Relaxed structures: FeGa3

One point defect at a time was put into FeGa3: Fe vacancy; Ga-on-Fe antisite. The perfect cell has 32 atoms. Its lattice was held, and the atoms relaxed.

A neutral Fe vacancy in FeGa3 (P42/mnm), 32-atom cell, spin-polarized, relaxed in PBE (GPAW):
{"group": "Imm2", "cell": {"a": 8.883, "b": 13.162, "c": 8.883}, "sites": [["Fe", "2a", 0, 0, 0.1578], ["Fe", "2a", 0, 0, 0.846], ["Fe", "2b", 0, 0.5, 0.8497], ["Fe", "8e", 0.1553, 0.2499, 0.501], ["Ga", "4c", 0.2448, 0.5, 0.2457], ["Ga", "4c", 0.2491, 0, 0.2533], ["Ga", "4d", 0, 0.131, 0.659], ["Ga", "4d", 0, 0.1317, 0.3444], ["Ga", "4d", 0, 0.3715, 0.6522], ["Ga", "4d", 0, 0.372, 0.3368], ["Ga", "8e", 0.153, 0.3815, 0.0024], ["Ga", "8e", 0.1565, 0.1183, 0.9993], ["Ga", "8e", 0.247, 0.2509, 0.2491]]}
